Relaxed structures: In3Ga2AlAs6

In In3Ga2AlAs6, one As atom in 24 (site 4 of 6) was replaced by Ge, Sn or Bi. All runs used one cell of 48 atoms, in which the atoms and the lattice relaxed.

In3Ga2AlAs6 (Pm), relaxed in r2SCAN:
{"group": "Pm", "cell": {"a": 7.211, "b": 4.162, "c": 10.217, "beta": 90.07}, "sites": [["Al", "1a", 0.6672, 0, 0.3389], ["As", "1a", 0.3354, 0, 0.9074], ["As", "1a", 0.6663, 0, 0.5819], ["As", "1a", 0.9848, 0, 0.2518], ["As", "1b", 0.1674, 0.5, 0.5965], ["As", "1b", 0.5151, 0.5, 0.2606], ["As", "1b", 0.8302, 0.5, 0.8993], ["Ga", "1a", 0.3362, 0, 0.6672], ["Ga", "1b", 0.8308, 0.5, 0.6606], ["In", "1a", 0.9971, 0, 0.9939], ["In", "1b", 0.1669, 0.5, 0.3393], ["In", "1b", 0.5024, 0.5, 0.0025]]}

In3Ga2AlAs6 (Pm), relaxed in r2SCAN+D3(BJ)-ATM:
{"group": "Pm", "cell": {"a": 7.183, "b": 4.146, "c": 10.18, "beta": 90.07}, "sites": [["Al", "1a", 0.6672, 0, 0.339], ["As", "1a", 0.3354, 0, 0.9073], ["As", "1a", 0.6664, 0, 0.5819], ["As", "1a", 0.9848, 0, 0.2518], ["As", "1b", 0.1675, 0.5, 0.5966], ["As", "1b", 0.5152, 0.5, 0.2607], ["As", "1b", 0.8301, 0.5, 0.8992], ["Ga", "1a", 0.3363, 0, 0.6671], ["Ga", "1b", 0.8308, 0.5, 0.6604], ["In", "1a", 0.9971, 0, 0.9939], ["In", "1b", 0.167, 0.5, 0.3394], ["In", "1b", 0.5023, 0.5, 0.0027]]}

In3Ga2AlAs6 (Pm), relaxed in HSE06:
{"group": "Pm", "cell": {"a": 7.221, "b": 4.167, "c": 10.227, "beta": 90.03}, "sites": [["Al", "1a", 0.6671, 0, 0.6612], ["As", "1a", 0.3354, 0, 0.092], ["As", "1a", 0.6663, 0, 0.4181], ["As", "1a", 0.9852, 0, 0.7481], ["As", "1b", 0.1674, 0.5, 0.404], ["As", "1b", 0.5146, 0.5, 0.7398], ["As", "1b", 0.8306, 0.5, 0.1], ["Ga", "1a", 0.3361, 0, 0.3329], ["Ga", "1b", 0.8309, 0.5, 0.3395], ["In", "1a", 0.9972, 0, 0.0059], ["In", "1b", 0.1668, 0.5, 0.6609], ["In", "1b", 0.5024, 0.5, 0.9976]]}

Ge substituting for As (site 4 of 6) in In3Ga2AlAs6 (Pm), 1 in 24, relaxed in r2SCAN:
48
Lattice="7.195 8.3081 -0.0041 7.195 -8.3081 -0.0041 -7.1892 0 -10.2564" pbc="T T T"
In 0.023 -4.142 -10.197
In -0.029 0 -10.212
In 7.234 0 -10.206
In 0.023 4.142 -10.197
As -2.421 -4.148 -9.302
Ge -2.414 0 -9.274
As 4.79 0 -9.306
As -2.421 4.148 -9.302
As 1.237 -6.221 -9.23
As 1.23 -2.063 -9.221
As 1.23 2.063 -9.221
As 1.237 6.221 -9.23
Ga -2.423 0 -6.867
Ga 1.224 -6.24 -6.783
Ga 4.784 -4.161 -6.844
Ga 1.216 -2.081 -6.775
Ga 4.777 0 -6.843
Ga 1.216 2.081 -6.775
Ga 4.784 4.161 -6.844
Ga 1.224 6.24 -6.783
As -1.2 -2.076 -6.098
As 5.995 -2.078 -6.124
As -1.2 2.076 -6.098
As 5.995 2.078 -6.124
As 2.403 -4.161 -5.974
As 2.4 0 -5.971
As 9.599 0 -5.961
As 2.403 4.161 -5.974
In 6.006 -6.221 -3.48
Al 2.393 -4.161 -3.488
In 5.992 -2.069 -3.492
Al 2.399 0 -3.484
Al 9.587 0 -3.488
In 5.992 2.069 -3.492
Al 2.393 4.161 -3.488
In 6.006 6.221 -3.48
As 3.482 -2.088 -2.689
As 10.689 -2.075 -2.679
As 3.482 2.088 -2.689
As 10.689 2.075 -2.679
As 7.307 -4.142 -2.575
As 0.113 0 -2.577
As 7.313 0 -2.587
As 7.307 4.142 -2.575
In 3.606 -2.034 -0.052
In 3.606 2.034 -0.052
In 10.776 -2.077 -0.046
In 10.776 2.077 -0.046

Ge substituting for As (site 4 of 6) in In3Ga2AlAs6 (Pm), 1 in 24, relaxed in PBEsol:
48
Lattice="7.1763 8.2946 -0.0093 7.1763 -8.2946 -0.0093 -7.1632 0 -10.2175" pbc="T T T"
In 0.027 -4.134 -10.161
In -0.022 0 -10.18
In 7.221 0 -10.177
In 0.027 4.134 -10.161
As -2.411 -4.14 -9.269
As 4.783 0 -9.277
As -2.411 4.14 -9.269
As 1.242 -6.211 -9.203
As 1.234 -2.058 -9.194
Ge -2.402 0 -9.242
As 1.234 2.058 -9.194
As 1.242 6.211 -9.203
Ga 1.226 -6.23 -6.759
Ga 4.775 -4.154 -6.818
Ga 1.218 -2.078 -6.75
Ga -2.414 0 -6.834
Ga 4.768 0 -6.818
Ga 1.218 2.078 -6.75
Ga 4.775 4.154 -6.818
Ga 1.226 6.23 -6.759
As -1.193 -2.071 -6.083
As 5.984 -2.075 -6.113
As -1.193 2.071 -6.083
As 5.984 2.075 -6.113
As 2.4 -4.155 -5.961
As 2.397 0 -5.957
As 9.578 0 -5.954
As 2.4 4.155 -5.961
In 5.995 -6.21 -3.476
Al 2.389 -4.155 -3.477
In 5.981 -2.066 -3.488
Al 2.397 0 -3.473
Al 9.567 0 -3.482
In 5.981 2.066 -3.488
Al 2.389 4.155 -3.477
In 5.995 6.21 -3.476
As 3.48 -2.085 -2.681
As 10.669 -2.072 -2.677
As 3.48 2.085 -2.681
As 10.669 2.072 -2.677
As 7.286 -4.135 -2.568
As 0.111 0 -2.567
As 7.292 0 -2.582
As 7.286 4.135 -2.568
In 10.749 -2.073 -0.054
In 3.597 -2.032 -0.057
In 3.597 2.032 -0.057
In 10.749 2.073 -0.054

Ge substituting for As (site 4 of 6) in In3Ga2AlAs6 (Pm), 1 in 24, relaxed in HSE06:
48
Lattice="7.2183 8.3078 0.0067 7.2183 -8.3078 0.0067 -7.2279 0 -10.2767" pbc="T T T"
In 0.006 -4.138 -10.21
In -0.035 0 -10.223
In 7.237 0 -10.206
In 0.006 4.138 -10.21
As -2.439 -4.135 -9.32
Ge -2.426 0 -9.289
As 4.792 0 -9.313
As -2.439 4.135 -9.32
As 1.221 -6.221 -9.242
As 1.224 -2.066 -9.233
As 1.224 2.066 -9.233
As 1.221 6.221 -9.242
Ga -2.437 0 -6.869
Ga 1.216 -6.24 -6.786
Ga 4.79 -4.164 -6.843
Ga 1.21 -2.082 -6.779
Ga 4.783 0 -6.844
Ga 1.21 2.082 -6.779
Ga 4.79 4.164 -6.843
Ga 1.216 6.24 -6.786
As -1.21 -2.076 -6.096
As 6.005 -2.078 -6.117
As -1.21 2.076 -6.096
As 6.005 2.078 -6.117
As 2.403 -4.162 -5.976
As 2.399 0 -5.975
As 9.622 0 -5.951
As 2.403 4.162 -5.976
In 6.02 -6.222 -3.469
Al 2.395 -4.163 -3.488
In 6.006 -2.07 -3.485
Al 2.4 0 -3.487
Al 9.614 0 -3.473
In 6.006 2.07 -3.485
Al 2.395 4.163 -3.488
In 6.02 6.222 -3.469
As 3.493 -2.087 -2.687
As 10.724 -2.076 -2.659
As 3.493 2.087 -2.687
As 10.724 2.076 -2.659
As 7.325 -4.141 -2.569
As 0.107 0 -2.579
As 7.33 0 -2.581
As 7.325 4.141 -2.569
In 3.601 -2.031 -0.053
In 3.601 2.031 -0.053
In 10.812 -2.082 -0.024
In 10.812 2.082 -0.024

Sn substituting for As (site 4 of 6) in In3Ga2AlAs6 (Pm), 1 in 24, relaxed in r2SCAN:
48
Lattice="7.216 8.3332 -0.0038 7.216 -8.3332 -0.0038 -7.2106 0 -10.2934" pbc="T T T"
In 0.012 -4.134 -10.223
In 7.254 0 -10.244
In 0.012 4.134 -10.223
As 1.212 -6.231 -9.268
As -2.429 -4.165 -9.328
Sn -2.422 0 -9.317
As 4.81 0 -9.335
As -2.429 4.165 -9.328
As 1.212 6.231 -9.268
As 1.258 -2.081 -9.244
As 1.258 2.081 -9.244
Ga 4.794 -4.178 -6.86
Ga 4.795 0 -6.867
Ga 4.794 4.178 -6.86
Ga 1.228 -6.258 -6.814
Ga 1.22 -2.084 -6.792
Ga -2.427 0 -6.764
Ga 1.22 2.084 -6.792
Ga 1.228 6.258 -6.814
As -1.194 -2.097 -6.082
As 6.013 -2.086 -6.149
As -1.194 2.097 -6.082
As 6.013 2.086 -6.149
As 2.404 -4.181 -6.003
As 2.41 0 -5.993
As 9.611 0 -5.963
As 2.404 4.181 -6.003
In 6.032 -6.225 -3.464
Al 2.392 -4.194 -3.516
In 6.013 -2.083 -3.51
Al 2.395 0 -3.504
Al 9.622 0 -3.497
In 6.013 2.083 -3.51
Al 2.392 4.194 -3.516
In 6.032 6.225 -3.464
As 3.482 -2.11 -2.75
As 3.482 2.11 -2.75
As 10.725 -2.079 -2.679
As 10.725 2.079 -2.679
As 7.335 -4.142 -2.568
As 0.111 0 -2.583
As 7.341 0 -2.632
As 7.335 4.142 -2.568
In 3.543 -2.141 -0.123
In 3.543 2.141 -0.123
In 10.825 -2.08 -0.036
In 7.308 0 -0.009
In 10.825 2.08 -0.036

Sn substituting for As (site 4 of 6) in In3Ga2AlAs6 (Pm), 1 in 24, relaxed in PBEsol:
48
Lattice="7.1957 8.3212 -0.0001 7.1957 -8.3212 -0.0001 -7.1956 0 -10.2803" pbc="T T T"
In 0.008 -4.134 -10.206
In 7.227 0 -10.227
In 0.008 4.134 -10.206
As 1.213 -6.228 -9.254
As -2.431 -4.154 -9.314
Sn -2.426 0 -9.283
As 4.789 0 -9.316
As -2.431 4.154 -9.314
As 1.213 6.228 -9.254
As 1.242 -2.079 -9.224
As 1.242 2.079 -9.224
Ga 1.225 -6.249 -6.799
Ga 4.775 -4.172 -6.841
Ga 1.214 -2.079 -6.769
Ga 4.781 0 -6.847
Ga 1.214 2.079 -6.769
Ga 4.775 4.172 -6.841
Ga 1.225 6.249 -6.799
Ga -2.409 0 -6.723
As -1.194 -2.097 -6.066
As 5.995 -2.085 -6.143
As -1.194 2.097 -6.066
As 5.995 2.085 -6.143
As 2.393 -4.174 -5.998
As 2.401 0 -5.987
As 9.582 0 -5.954
As 2.393 4.174 -5.998
In 6.013 -6.215 -3.45
Al 2.381 -4.19 -3.515
In 5.995 -2.086 -3.512
Al 2.385 0 -3.503
Al 9.596 0 -3.485
In 5.995 2.086 -3.512
Al 2.381 4.19 -3.515
In 6.013 6.215 -3.45
As 3.472 -2.107 -2.753
As 3.472 2.107 -2.753
As 10.691 -2.077 -2.666
As 10.691 2.077 -2.666
As 7.309 -4.135 -2.556
As 0.103 0 -2.579
As 7.304 0 -2.627
As 7.309 4.135 -2.556
In 3.541 -2.136 -0.138
In 3.541 2.136 -0.138
In 10.794 -2.077 -0.031
In 7.297 0 -0.012
In 10.794 2.077 -0.031

Sn substituting for As (site 4 of 6) in In3Ga2AlAs6 (Pm), 1 in 24, relaxed in HSE06:
48
Lattice="7.2419 8.3263 0.0077 7.2419 -8.3263 0.0077 -7.2528 0 -10.3153" pbc="T T T"
In -0.006 -4.121 -10.239
In 7.254 0 -10.244
In -0.006 4.121 -10.239
As 1.185 -6.224 -9.278
As -2.449 -4.132 -9.349
As 1.259 -2.083 -9.258
Sn -2.431 0 -9.328
As 4.81 0 -9.344
As 1.259 2.083 -9.258
As -2.449 4.132 -9.349
As 1.185 6.224 -9.278
Ga 4.802 -4.18 -6.86
Ga 4.802 0 -6.869
Ga 4.802 4.18 -6.86
Ga 1.22 -6.253 -6.816
Ga 1.215 -2.083 -6.797
Ga -2.442 0 -6.767
Ga 1.215 2.083 -6.797
Ga 1.22 6.253 -6.816
As -1.203 -2.095 -6.081
As 6.024 -2.086 -6.142
As -1.203 2.095 -6.081
As 6.024 2.086 -6.142
As 2.405 -4.178 -6.005
As 2.41 0 -5.998
As 9.638 0 -5.951
As 2.405 4.178 -6.005
In 6.048 -6.221 -3.453
Al 2.397 -4.192 -3.515
In 6.03 -2.08 -3.503
Al 2.395 0 -3.509
Al 9.651 0 -3.48
In 6.03 2.08 -3.503
Al 2.397 4.192 -3.515
In 6.048 6.221 -3.453
As 3.494 -2.106 -2.749
As 10.765 -2.079 -2.658
As 3.494 2.106 -2.749
As 10.765 2.079 -2.658
As 7.356 -4.138 -2.563
As 0.107 0 -2.585
As 7.362 0 -2.62
As 7.356 4.138 -2.563
In 3.525 -2.125 -0.125
In 3.525 2.125 -0.125
In 10.871 -2.092 -0.013
In 7.343 0 0.008
In 10.871 2.092 -0.013

Bi substituting for As (site 4 of 6) in In3Ga2AlAs6 (Pm), 1 in 24, relaxed in r2SCAN:
48
Lattice="7.2438 8.3603 -0.0044 7.2438 -8.3603 -0.0044 -7.2375 0 -10.2611" pbc="T T T"
In 0.004 -4.136 -10.191
In 7.277 0 -10.213
In 0.004 4.136 -10.191
As -2.429 -4.187 -9.302
Bi -2.426 0 -9.345
As 4.837 0 -9.31
As -2.429 4.187 -9.302
As 1.179 -6.244 -9.24
As 1.29 -2.105 -9.221
As 1.29 2.105 -9.221
As 1.179 6.244 -9.24
Ga 1.226 -6.269 -6.793
Ga 4.807 -4.185 -6.843
Ga 1.234 -2.085 -6.775
Ga 4.818 0 -6.849
Ga 1.234 2.085 -6.775
Ga 4.807 4.185 -6.843
Ga 1.226 6.269 -6.793
Ga -2.429 0 -6.686
As -1.194 -2.108 -6.076
As 6.034 -2.092 -6.125
As -1.194 2.108 -6.076
As 6.034 2.092 -6.125
As 2.412 -4.191 -5.985
As 2.425 0 -5.973
As 9.645 0 -5.959
As 2.412 4.191 -5.985
In 6.051 -6.248 -3.454
Al 2.404 -4.207 -3.502
In 6.036 -2.095 -3.488
Al 2.4 0 -3.486
Al 9.662 0 -3.488
In 6.036 2.095 -3.488
Al 2.404 4.207 -3.502
In 6.051 6.248 -3.454
As 3.495 -2.116 -2.737
As 10.766 -2.086 -2.674
As 3.495 2.116 -2.737
As 10.766 2.086 -2.674
As 7.364 -4.16 -2.569
As 0.109 0 -2.583
As 7.371 0 -2.629
As 7.364 4.16 -2.569
In 3.495 -2.227 -0.111
In 3.495 2.227 -0.111
In 10.889 -2.084 -0.025
In 7.44 0 -0.005
In 10.889 2.084 -0.025

Bi substituting for As (site 4 of 6) in In3Ga2AlAs6 (Pm), 1 in 24, relaxed in PBEsol:
48
Lattice="7.2335 8.3325 -0.0069 7.2335 -8.3325 -0.0069 -7.2238 0 -10.2471" pbc="T T T"
In 0.004 -4.12 -10.185
In 7.263 0 -10.211
In 0.004 4.12 -10.185
As -2.421 -4.163 -9.287
Bi -2.418 0 -9.317
As 4.833 0 -9.298
As -2.421 4.163 -9.287
As 1.182 -6.224 -9.229
As 1.293 -2.097 -9.209
As 1.293 2.097 -9.209
As 1.182 6.224 -9.229
Ga 1.227 -6.248 -6.78
Ga 4.801 -4.172 -6.828
Ga 1.234 -2.077 -6.759
Ga 4.814 0 -6.835
Ga 1.234 2.077 -6.759
Ga 4.801 4.172 -6.828
Ga 1.227 6.248 -6.78
Ga -2.424 0 -6.655
As -1.188 -2.102 -6.066
As 6.03 -2.086 -6.123
As -1.188 2.102 -6.066
As 6.03 2.086 -6.123
As 2.411 -4.177 -5.985
As 2.427 0 -5.972
As 9.632 0 -5.958
As 2.411 4.177 -5.985
In 6.043 -6.226 -3.454
Al 2.402 -4.195 -3.504
In 6.03 -2.089 -3.492
Al 2.397 0 -3.488
Al 9.65 0 -3.488
In 6.03 2.089 -3.492
Al 2.402 4.195 -3.504
In 6.043 6.226 -3.454
As 3.497 -2.108 -2.741
As 10.757 -2.079 -2.673
As 3.497 2.108 -2.741
As 10.757 2.079 -2.673
As 7.355 -4.146 -2.566
As 0.107 0 -2.58
As 7.357 0 -2.629
As 7.355 4.146 -2.566
In 3.482 -2.216 -0.125
In 3.482 2.216 -0.125
In 10.871 -2.082 -0.033
In 7.424 0 -0.014
In 10.871 2.082 -0.033

Bi substituting for As (site 4 of 6) in In3Ga2AlAs6 (Pm), 1 in 24, relaxed in r2SCAN+D3(BJ)-ATM:
48
Lattice="7.2141 8.3271 -0.0045 7.2141 -8.3271 -0.0045 -7.2077 0 -10.2237" pbc="T T T"
In 0.003 -4.118 -10.154
In 7.247 0 -10.178
In 0.003 4.118 -10.154
As -2.42 -4.169 -9.267
Bi -2.417 0 -9.311
As 4.817 0 -9.275
As -2.42 4.169 -9.267
As 1.173 -6.219 -9.205
As 1.286 -2.096 -9.185
As 1.286 2.096 -9.185
As 1.173 6.219 -9.205
Ga 1.222 -6.244 -6.767
Ga 4.787 -4.168 -6.816
Ga 4.798 0 -6.823
Ga 4.787 4.168 -6.816
Ga 1.222 6.244 -6.767
Ga 1.23 -2.076 -6.748
Ga -2.418 0 -6.66
Ga 1.23 2.076 -6.748
As -1.189 -2.1 -6.055
As 6.009 -2.084 -6.104
As -1.189 2.1 -6.055
As 6.009 2.084 -6.104
As 2.402 -4.175 -5.964
As 2.416 0 -5.951
As 2.402 4.175 -5.964
As 9.606 0 -5.938
Al 2.395 -4.191 -3.491
In 6.011 -2.086 -3.476
Al 2.391 0 -3.474
Al 9.623 0 -3.476
In 6.011 2.086 -3.476
Al 2.395 4.191 -3.491
In 6.026 -6.223 -3.441
In 6.026 6.223 -3.441
As 3.48 -2.107 -2.73
As 10.722 -2.077 -2.666
As 3.48 2.107 -2.73
As 10.722 2.077 -2.666
As 7.335 -4.143 -2.559
As 0.109 0 -2.574
As 7.341 0 -2.62
As 7.335 4.143 -2.559
In 3.479 -2.219 -0.114
In 3.479 2.219 -0.114
In 10.845 -2.076 -0.028
In 7.409 0 -0.005
In 10.845 2.076 -0.028

Bi substituting for As (site 4 of 6) in In3Ga2AlAs6 (Pm), 1 in 24, relaxed in HSE06:
48
Lattice="7.2523 8.3683 0.0029 7.2523 -8.3683 0.0029 -7.2565 0 -10.2787" pbc="T T T"
In -0.006 -4.142 -10.206
In 7.274 0 -10.219
In -0.006 4.142 -10.206
Bi -2.442 0 -9.355
As 1.169 -6.251 -9.255
As -2.442 -4.191 -9.321
As 4.832 0 -9.321
As -2.442 4.191 -9.321
As 1.169 6.251 -9.255
As 1.275 -2.106 -9.237
As 1.275 2.106 -9.237
Ga 4.819 0 -6.851
Ga 1.221 -6.274 -6.798
Ga 4.808 -4.189 -6.845
Ga 1.228 -2.087 -6.78
Ga 1.228 2.087 -6.78
Ga 4.808 4.189 -6.845
Ga 1.221 6.274 -6.798
Ga -2.436 0 -6.693
As -1.201 -2.111 -6.078
As 6.036 -2.094 -6.119
As -1.201 2.111 -6.078
As 6.036 2.094 -6.119
As 2.41 -4.194 -5.989
As 2.423 0 -5.977
As 9.651 0 -5.955
As 2.41 4.194 -5.989
Al 2.406 -4.21 -3.502
In 6.041 -2.096 -3.482
Al 2.401 0 -3.486
Al 9.671 0 -3.479
In 6.041 2.096 -3.482
Al 2.406 4.21 -3.502
In 6.055 -6.255 -3.449
In 6.055 6.255 -3.449
As 3.501 -2.117 -2.73
As 10.78 -2.088 -2.662
As 3.501 2.117 -2.73
As 10.78 2.088 -2.662
As 7.368 -4.165 -2.567
As 0.104 0 -2.587
As 7.373 0 -2.623
As 7.368 4.165 -2.567
In 3.501 -2.226 -0.104
In 3.501 2.226 -0.104
In 10.898 -2.086 -0.013
In 7.439 0 0.002
In 10.898 2.086 -0.013
